Relaxed structures: Ni3PSn2Cl

One point defect at a time was put into Ni3PSn2Cl: Cl vacancy; Sn vacancy (7-fold site). The perfect cell has 28 atoms. Its lattice was held, and the atoms relaxed.

A neutral Cl vacancy in Ni3PSn2Cl (R3m), 28-atom cell, relaxed in PBE (VASP):
{"group": "R3m", "cell": {"a": 11.011, "c": 13.573}, "sites": [["Cl", "9b", 0.1672, 0.3344, 0.0546], ["Ni", "9b", 0.0848, 0.1696, 0.1811], ["Ni", "9b", 0.1637, 0.0819, 0.832], ["Ni", "18c", 0.0072, 0.2549, 0.5066], ["P", "3a", 0, 0, 0.2853], ["P", "9b", 0.172, 0.344, 0.6157], ["Sn", "3a", 0, 0, 0.485], ["Sn", "3a", 0, 0, 0.9892], ["Sn", "9b", 0.0096, 0.5048, 0.4808], ["Sn", "9b", 0.1819, 0.3637, 0.3301]]}

A neutral Sn vacancy (7-fold site) in Ni3PSn2Cl (R3m), 28-atom cell, relaxed in PBE (VASP):
{"group": "R3m", "cell": {"a": 11.011, "c": 13.573}, "sites": [["Cl", "3a", 0, 0, 0.7128], ["Cl", "9b", 0.1723, 0.3446, 0.057], ["Ni", "9b", 0.0805, 0.161, 0.1692], ["Ni", "9b", 0.1668, 0.0834, 0.8384], ["Ni", "18c", 0.0041, 0.266, 0.5083], ["P", "3a", 0, 0, 0.2833], ["P", "9b", 0.167, 0.3339, 0.6159], ["Sn", "3a", 0, 0, 0.9949], ["Sn", "9b", 0.0015, 0.5008, 0.9949], ["Sn", "9b", 0.1672, 0.3344, 0.8159]]}
